Computed properties of Pd4Cu3Pb (I4/mmm)

Pd4Cu3Pb was modelled from Pd4Cu3Ge (I4/mmm) by replacing Ge by Pb.

r2SCAN: meta-GGA DFT (VASP), gave the structure
PBEsol: plane-wave DFT (GPAW), relaxed for itself
PET-MAD-S 1.6: machine-learned potential, relaxed for itself

Computing times, on virtual CPUs of a shared Intel Xeon server
Method | k-points | One run
r2SCAN (VASP) | 10×10×10 | not given
r2SCAN (GPAW) | 10×10×10 | 19 min on 8 CPUs
PBEsol (GPAW) | 10×10×10 | 4.2 min on 8 CPUs
MVS (VASP) | 10×10×10 | not given
PET-MAD-S 1.6 | n/a | under 1 s on 1 CPU
One run is the wall time to compute the 8-atom cell from scratch, at fixed geometry with those k-points, plus any analysis of its bands, orbitals and charges, which differs between methods.

The cell's proportions changed by 28% as it relaxed. The density of states is a broadened average over interpolated bands, and can be 20% or more from the value at the Fermi level itself.

data_Pd4Cu3Pb
_symmetry_space_group_name_H-M 'I4/mmm'
_symmetry_Int_Tables_number 139
_cell_length_a 4.105
_cell_length_b 4.105
_cell_length_c 13.961
_cell_angle_alpha 90
_cell_angle_beta 90
_cell_angle_gamma 90
loop_
_atom_site_label
_atom_site_fract_x
_atom_site_fract_y
_atom_site_fract_z
Cu1 0 0 0
Cu2 0 0 0.2488
Pb1 0 0 0.5
Pd1 0 0.5 0.1348

Method | Formation energy (eV/atom) | Volume per atom (Å³) | Bulk modulus (GPa) | Density of states at E_F (states/eV per atom)
r2SCAN | −0.177 | 14.71 | n/a | 0.31
PBEsol | −0.172 | 14.40 | n/a | 0.33
PET-MAD-S 1.6 | −0.174 | 14.74 | 134 | n/a

It has no band gap in r2SCAN, and the states at the Fermi level are mainly Pd d and Cu d.

At 0 K, PET-MAD-S 1.6 finds no imaginary vibration in a supercell of 32 atoms.